Relaxed structures: Cd5Se2Te3

In Cd5Se2Te3, one Cd atom in 15 (site 3 of 5) was replaced by Ag or In. All runs used one cell of 30 atoms, in which the atoms and the lattice relaxed.

Cd5Se2Te3 (Cm), relaxed in r2SCAN (VASP):
{"group": "Cm", "cell": {"a": 7.831, "b": 4.521, "c": 18.624, "beta": 98.08}, "sites": [["Cd", "2a", 0.0017, 0, 0.0049], ["Cd", "2a", 0.0983, 0.5, 0.7952], ["Cd", "2a", 0.2033, 0, 0.6096], ["Cd", "2a", 0.3, 0.5, 0.4004], ["Cd", "2a", 0.3969, 0, 0.1904], ["Se", "2a", 0.0497, 0, 0.149], ["Se", "2a", 0.2511, 0, 0.7537], ["Te", "2a", 0.1497, 0.5, 0.949], ["Te", "2a", 0.3513, 0.5, 0.5536], ["Te", "2a", 0.448, 0, 0.3443]]}

Cd5Se2Te3 (Cm), relaxed in PBE (VASP):
{"group": "Cm", "cell": {"a": 7.909, "b": 4.565, "c": 18.798, "beta": 98.09}, "sites": [["Cd", "2a", 0.0015, 0, 0.0048], ["Cd", "2a", 0.0981, 0.5, 0.7954], ["Cd", "2a", 0.2034, 0, 0.6091], ["Cd", "2a", 0.3001, 0.5, 0.4003], ["Cd", "2a", 0.397, 0, 0.1908], ["Se", "2a", 0.0497, 0, 0.1489], ["Se", "2a", 0.2509, 0, 0.7534], ["Te", "2a", 0.1496, 0.5, 0.9492], ["Te", "2a", 0.3515, 0.5, 0.5534], ["Te", "2a", 0.4482, 0, 0.3446]]}

Ag substituting for Cd (site 3 of 5) in Cd5Se2Te3 (Cm), 1 in 15, spin-polarized, relaxed in r2SCAN (VASP):
30
Lattice="-6.7417 3.8948 -0.0029 -0.0021 7.7859 0.0029 -2.2586 -1.304 -18.4956" pbc="T T T"
Te -2.26 1.29 -17.545
Te -4.507 5.185 -17.547
Te -6.757 9.078 -17.545
Cd -2.259 1.286 -14.709
Cd -4.504 5.187 -14.709
Cd -6.76 9.081 -14.709
Se -6.751 3.889 -13.93
Se -2.261 3.881 -13.929
Se -4.513 7.782 -13.929
Cd -6.775 3.876 -11.271
Cd -2.257 3.918 -11.271
Cd -4.479 7.767 -11.271
Te -4.504 2.59 -10.219
Te -6.752 6.485 -10.219
Te -2.26 6.483 -10.178
Cd -4.497 2.595 -7.387
Cd -6.745 6.489 -7.387
Ag -2.251 6.487 -7.434
Te -2.252 1.233 -6.379
Te -4.446 5.22 -6.381
Te -6.801 9.114 -6.379
Cd -2.244 1.309 -3.55
Cd -4.498 5.19 -3.549
Cd -6.732 9.082 -3.55
Se -6.743 3.894 -2.76
Se -2.246 3.899 -2.755
Se -4.49 7.786 -2.755
Cd -6.741 3.895 -0.11
Cd -2.247 3.893 -0.104
Cd -4.496 7.788 -0.104

Ag substituting for Cd (site 3 of 5) in Cd5Se2Te3 (Cm), 1 in 15, spin-polarized, relaxed in PBE (VASP):
30
Lattice="-6.8107 3.9341 -0.0032 -0.0017 7.8653 0.0032 -2.2827 -1.3179 -18.6528" pbc="T T T"
Te -2.285 1.303 -17.698
Te -4.555 5.236 -17.699
Te -6.827 9.17 -17.698
Cd -2.285 1.299 -14.838
Cd -4.553 5.237 -14.838
Cd -6.83 9.171 -14.838
Se -6.823 3.927 -14.044
Se -2.286 3.921 -14.042
Se -4.56 7.859 -14.042
Cd -6.842 3.916 -11.358
Cd -2.278 3.959 -11.357
Cd -4.522 7.847 -11.357
Te -4.548 2.618 -10.301
Te -2.28 6.55 -10.257
Te -6.82 6.552 -10.301
Ag -2.273 6.554 -7.495
Cd -4.544 2.62 -7.441
Cd -6.815 6.554 -7.441
Te -2.275 1.241 -6.442
Te -4.487 5.276 -6.444
Te -6.875 9.208 -6.442
Cd -2.267 1.323 -3.59
Cd -4.545 5.242 -3.59
Cd -6.8 9.174 -3.59
Se -6.812 3.933 -2.785
Se -2.269 3.939 -2.78
Se -4.535 7.865 -2.78
Cd -6.81 3.934 -0.109
Cd -2.271 3.932 -0.104
Cd -4.542 7.866 -0.104

In substituting for Cd (site 3 of 5) in Cd5Se2Te3 (Cm), 1 in 15, relaxed in r2SCAN (VASP):
30
Lattice="-6.7995 3.9253 -0.0001 0.0003 7.8512 0.0001 -2.2671 -1.3089 -18.5383" pbc="T T T"
Te -2.265 1.308 -17.6
Te -4.53 5.235 -17.588
Te -6.798 9.161 -17.6
Cd -2.27 1.303 -14.746
Cd -4.532 5.234 -14.736
Cd -6.805 9.159 -14.746
Se -6.799 3.926 -14.001
Se -2.268 3.918 -13.999
Se -4.54 7.853 -13.999
Cd -6.778 3.938 -11.361
Cd -2.265 3.902 -11.36
Cd -4.552 7.864 -11.36
Te -4.532 2.618 -10.278
Te -6.798 6.543 -10.278
Te -2.265 6.543 -10.332
Cd -4.534 2.617 -7.466
Cd -6.799 6.542 -7.466
In -2.266 6.543 -7.432
Te -2.267 1.349 -6.338
Te -4.568 5.214 -6.338
Te -6.764 9.139 -6.338
Cd -2.269 1.314 -3.438
Cd -4.54 5.23 -3.437
Cd -6.796 9.155 -3.438
Se -6.81 3.919 -2.757
Se -2.268 3.934 -2.754
Se -4.526 7.846 -2.754
Cd -6.801 3.925 -0.08
Cd -2.264 3.931 -0.077
Cd -4.527 7.85 -0.077

In substituting for Cd (site 3 of 5) in Cd5Se2Te3 (Cm), 1 in 15, relaxed in PBE (VASP):
30
Lattice="-6.8716 3.9655 -0.0002 0.0015 7.9337 0.0002 -2.2917 -1.3231 -18.6909" pbc="T T T"
Te -2.289 1.322 -17.746
Te -4.579 5.289 -17.737
Te -6.869 9.256 -17.746
Cd -2.295 1.319 -14.868
Cd -4.583 5.287 -14.862
Cd -6.875 9.253 -14.868
Se -6.874 3.964 -14.109
Se -2.292 3.963 -14.107
Se -4.584 7.933 -14.107
Cd -6.856 3.975 -11.441
Cd -2.289 3.952 -11.44
Cd -4.592 7.941 -11.44
Te -4.579 2.644 -10.37
Te -6.869 6.612 -10.37
Te -2.287 6.613 -10.388
Cd -4.583 2.643 -7.535
Cd -6.873 6.608 -7.535
In -2.292 6.61 -7.46
Te -2.292 1.378 -6.406
Te -4.631 5.259 -6.405
Te -6.823 9.226 -6.406
Cd -2.291 1.328 -3.479
Cd -4.586 5.285 -3.476
Cd -6.865 9.251 -3.479
Se -6.879 3.961 -2.78
Se -2.289 3.975 -2.779
Se -4.572 7.929 -2.779
Cd -6.873 3.965 -0.077
Cd -2.288 3.97 -0.076
Cd -4.576 7.933 -0.076
